Monoclinic ScNbFeSi2 from first principles

This crystal was derived from ScHfFeSi2 (C2/m) by replacing Hf by Nb.

Method
The geometry is from r2SCAN (our DFT code, 500 eV cutoff) under symmetry constraints. Values from PBEsol (our DFT code), the machine-learned potential MACE-MPA-0 and GAM (VASP) follow a separate relaxation.

Computing times, on virtual CPUs of a shared AMD EPYC server
Method | k-points | One run
r2SCAN (our DFT code) | 8×8×4 | 75 s on 1 CPU
PBEsol (our DFT code) | 8×8×4 | 46 s on 1 CPU
GAM (VASP) | 8×8×4 | not given
LAK (VASP) | 8×8×4 | not given
MACE-MPA-0 | n/a | under 1 s on 1 CPU
One run is the wall time to compute the 10-atom cell from scratch, at fixed geometry with those k-points, plus any analysis of its bands, orbitals and charges, which differs between methods.

The properties listed below are for a state with no moment on Fe. GAM is a nonseparable gradient functional of the Minnesota family, made for molecules, including those with transition metals. The density of states is a broadened average over interpolated bands, and can be 20% or more from the value at the Fermi level itself.

Structure
The crystal is monoclinic, C2/m (No. 12), with a = 9.863 Å, b = 3.765 Å, c = 9.215 Å, β = 117.9°. Its sites are Si 4i (0.358, 0, 0.429), 4i (0.490, 0, 0.130); Sc 4i (0.192, 0, 0.109); Fe 4i (0.279, 0, 0.622); Nb 4i (0.001, 0, 0.333).

Properties
Property | Method and value
Formation energy (eV/atom) | r2SCAN gives −0.598, PBEsol gives −0.747, MACE-MPA-0 gives −0.686, GAM gives −0.732
Volume per atom (Å³) | r2SCAN gives 15.13, PBEsol gives 14.89, MACE-MPA-0 gives 15.14, GAM gives 14.43
Bulk modulus (GPa) | r2SCAN gives 162, PBEsol gives 164, MACE-MPA-0 gives 151
Density of states at E_F (states/eV per atom) | r2SCAN gives 0.69, PBEsol gives 0.75, GAM gives 0.77
Shear modulus (GPa) | r2SCAN gives 95, PBEsol gives 93, MACE-MPA-0 gives 76
Debye temperature from elasticity (K) | r2SCAN gives 557, PBEsol gives 550, MACE-MPA-0 gives 500
Highest phonon at Γ (cm⁻¹) | PBEsol gives 456, MACE-MPA-0 gives 418

It has no band gap in r2SCAN, and the states at the Fermi level are mainly Fe d, Nb d and Sc d.

Stability
At 0 K, PBEsol finds no imaginary vibration at the zone centre.